Relaxed structures: Na2AgAsS4

One point defect at a time was put into Na2AgAsS4: Na-on-Ag antisite; S-on-Ag antisite; As interstitial. The perfect cell has 32 atoms. Its lattice was held, and the atoms relaxed.

Na2AgAsS4 (I-4), relaxed in r2SCAN (VASP):
{"group": "I-4", "cell": {"a": 7.077, "c": 7.377}, "sites": [["Ag", "2b", 0, 0, 0.5], ["As", "2d", 0, 0.5, 0.75], ["Na", "2a", 0, 0, 0], ["Na", "2c", 0, 0.5, 0.25], ["S", "8g", 0.1676, 0.3102, 0.5821]]}

A neutral Na-on-Ag antisite in Na2AgAsS4 (I-4), 32-atom cell, relaxed in r2SCAN (VASP):
32
Lattice="7.0769 -7.0769 0 -7.0769 -7.0769 0 7.0769 0 -7.3773" pbc="T T T"
Ag 3.538 -10.615 -7.261
Ag 3.538 -3.539 -7.195
S 8.38 -9.365 -6.755
S 5.774 -4.789 -6.755
S 5.854 -11.91 -6.645
S 8.3 -2.244 -6.645
As 7.114 -10.58 -5.461
Na 10.295 -7.114 -5.478
Na 3.859 -7.04 -5.478
As 7.04 -3.574 -5.461
Na 0 -7.077 -4.823
S 5.839 -9.241 -4.274
S 8.315 -4.913 -4.274
Ag 7.077 -7.077 -4.173
S 1.208 -4.718 -4.113
S 5.869 -2.359 -4.113
Na 3.538 -10.615 -3.299
Na 3.538 -3.539 -3.268
S 2.165 -8.164 -3.01
S -2.165 -5.99 -3.01
S 4.973 -5.896 -2.925
S 2.104 -1.182 -2.925
As -3.531 -7.113 -1.759
As 3.531 -7.041 -1.759
Na -0.042 -10.658 -1.735
Na 0.042 -3.496 -1.735
Na 0 -7.077 -0.973
Na 7.077 -7.077 -0.976
S -2.342 -8.494 -0.538
S 4.671 -8.379 -0.462
S -4.671 -5.775 -0.462
S 2.342 -5.66 -0.538

A neutral Na-on-Ag antisite in Na2AgAsS4 (I-4), 32-atom cell, relaxed in PBEsol (VASP):
32
Lattice="7.0244 -7.0244 0 -7.0244 -7.0244 0 7.0244 0 -7.3373" pbc="T T T"
Ag 3.512 -10.537 -7.227
Ag 3.512 -3.512 -7.149
S 8.369 -9.321 -6.713
S 5.68 -4.728 -6.713
S 5.75 -11.81 -6.61
S 8.299 -2.24 -6.61
As 7.053 -10.505 -5.416
Na 3.838 -7.018 -5.448
Na 10.211 -7.031 -5.448
As 6.996 -3.545 -5.416
Na 0 -7.025 -4.877
S 5.789 -9.123 -4.245
S 8.26 -4.926 -4.245
Ag 7.024 -7.025 -4.108
S 1.16 -4.717 -4.035
S 5.865 -2.308 -4.035
Na 3.512 -10.537 -3.271
Na 3.512 -3.512 -3.287
S 2.114 -8.106 -3
S -2.114 -5.943 -3
S 4.977 -5.855 -2.921
S 2.047 -1.17 -2.921
As -3.504 -7.063 -1.753
As 3.504 -6.987 -1.753
Na -0.008 -10.596 -1.711
Na 0.008 -3.453 -1.711
Na 0 -7.025 -1.067
Na 7.024 -7.025 -0.99
S -2.315 -8.468 -0.534
S 2.315 -5.582 -0.534
S 4.63 -8.351 -0.442
S -4.63 -5.698 -0.442

A neutral S-on-Ag antisite in Na2AgAsS4 (I-4), 32-atom cell, spin-polarized, relaxed in r2SCAN (VASP):
32
Lattice="7.0769 -7.0769 0 -7.0769 -7.0769 0 7.0769 0 -7.3773" pbc="T T T"
Ag 3.594 -10.608 -7.356
S 8.429 -9.399 -6.951
S 5.807 -4.811 -7.038
S 5.757 -11.766 -6.724
S 8.464 -2.38 -6.572
Na 0.174 -6.952 -6.282
Na 10.043 -7.293 -5.766
As 7.186 -10.58 -5.575
As 7.093 -3.752 -5.557
Na 3.774 -6.558 -5.524
S 8.462 -5.157 -4.528
S 1.3 -4.873 -4.434
Na 3.515 -10.47 -4.256
S 5.969 -9.29 -4.307
Ag 6.991 -7.075 -3.942
S -1.206 -9.336 -3.689
S -2.537 -6.256 -3.464
S -0.794 -7.353 -3.386
S 2.51 -8.13 -3.229
Na 3.359 -3.598 -3.137
S 5.081 -5.701 -3.046
S 1.924 -1.337 -2.843
As 3.731 -6.985 -1.893
Na 0.158 -11.146 -1.796
As -3.806 -7.184 -1.717
Na -0.122 -2.98 -1.645
S 2.421 -5.636 -0.777
S -4.781 -5.592 -0.651
Na 0.072 -7.126 -0.646
S 4.883 -8.221 -0.494
S -2.498 -8.291 -0.419
Ag 3.682 -10.465 -0.042

A neutral S-on-Ag antisite in Na2AgAsS4 (I-4), 32-atom cell, spin-polarized, relaxed in PBEsol (VASP):
32
Lattice="7.0244 -7.0244 0 -7.0244 -7.0244 0 7.0244 0 -7.3373" pbc="T T T"
Ag 3.544 -10.568 -7.241
S 5.723 -4.769 -6.988
S 8.403 -9.395 -6.921
S 5.646 -11.712 -6.633
S 8.427 -2.359 -6.586
Na 0.269 -6.87 -6.193
Na 10.008 -7.268 -5.772
As 7.066 -10.456 -5.507
Na 3.914 -6.66 -5.516
As 7.058 -3.713 -5.513
S 8.459 -5.145 -4.538
S 5.828 -9.046 -4.377
S 1.149 -4.757 -4.222
Na 3.496 -10.412 -4.065
Ag 6.97 -6.949 -3.841
S -1.125 -9.274 -3.675
S -2.509 -6.219 -3.507
S -0.732 -7.272 -3.364
S 2.415 -8.006 -3.326
Na 3.362 -3.515 -3.134
S 5.057 -5.624 -3.038
S 1.852 -1.307 -2.857
As 3.656 -6.923 -1.929
Na 0.129 -11.075 -1.737
As -3.771 -7.13 -1.738
Na -0.109 -3.061 -1.729
S 2.362 -5.569 -0.784
S 4.8 -8.228 -0.563
Na 0.055 -7.095 -0.562
S -4.694 -5.51 -0.61
S -2.465 -8.337 -0.5
Ag 3.665 -10.401 -0.08

A neutral As interstitial in Na2AgAsS4 (I-4), 32-atom cell, relaxed in r2SCAN (VASP):
33
Lattice="7.0769 -7.0769 0 -7.0769 -7.0769 0 7.0769 0 -7.3773" pbc="T T T"
As 2.81 -6.364 -7.335
Ag 10.15 -10.242 -7.185
Ag 3.466 -10.65 -7.131
S 8.554 -2.104 -6.847
S 4.585 -5.281 -6.562
S 8.06 -9.113 -6.362
S 5.512 -11.837 -6.27
As 7.11 -3.532 -5.925
Na 10.596 -6.831 -5.405
As 6.959 -10.602 -5.226
Na 4.199 -7.739 -5.018
S 5.953 -2.139 -4.661
S 8.255 -4.836 -4.502
S 1.302 -4.93 -4.357
Na 3.816 -3.772 -4.073
Ag 0.153 -7.147 -4
Ag 7.305 -7.103 -3.833
S 5.971 -9.434 -3.659
Na 3.564 -10.899 -3.176
S 2.474 -1.336 -3.246
S 2.27 -8.322 -3.051
S -1.909 -6.097 -2.873
S 5.025 -5.966 -2.789
Na 0.016 -10.251 -2.333
As -3.173 -7.538 -1.861
Na 0.894 -3.404 -1.937
As 3.486 -7.076 -1.714
S 1.74 -12.082 -1.276
S -1.942 -8.992 -0.859
S 2.223 -5.705 -0.577
Na 6.78 -6.747 -0.441
S 4.562 -8.338 -0.304
Na -0.295 -6.82 -0.289

A neutral As interstitial in Na2AgAsS4 (I-4), 32-atom cell, relaxed in PBEsol (VASP):
33
Lattice="7.0244 -7.0244 0 -7.0244 -7.0244 0 7.0244 0 -7.3373" pbc="T T T"
Ag 10.061 -10.22 -7.213
As 2.697 -6.233 -7.221
Ag 3.386 -10.57 -7.109
S 8.49 -2.061 -6.786
S 4.551 -5.169 -6.527
S 8.069 -9.068 -6.37
S 5.399 -11.734 -6.214
As 6.977 -3.486 -5.908
Na 10.651 -6.983 -5.388
As 6.924 -10.53 -5.21
Na 4.242 -7.707 -5.073
S 5.858 -2.044 -4.621
S 8.128 -4.806 -4.485
S 1.305 -4.972 -4.383
Na 3.771 -3.732 -4.048
Ag 0.119 -7.091 -3.9
Ag 7.259 -7.026 -3.734
S 5.99 -9.325 -3.624
Na 3.556 -10.815 -3.278
S 2.422 -1.3 -3.206
S 2.244 -8.223 -3.141
S -1.858 -6.03 -2.775
S 5.057 -5.91 -2.794
Na -0.012 -10.09 -2.272
Na 0.893 -3.416 -1.898
As -3.199 -7.442 -1.764
As 3.494 -7.047 -1.752
S 1.704 -11.992 -1.397
S -1.968 -8.916 -0.734
S 2.284 -5.706 -0.474
S 4.582 -8.429 -0.447
Na 6.702 -6.694 -0.398
Na -0.273 -6.735 -0.256
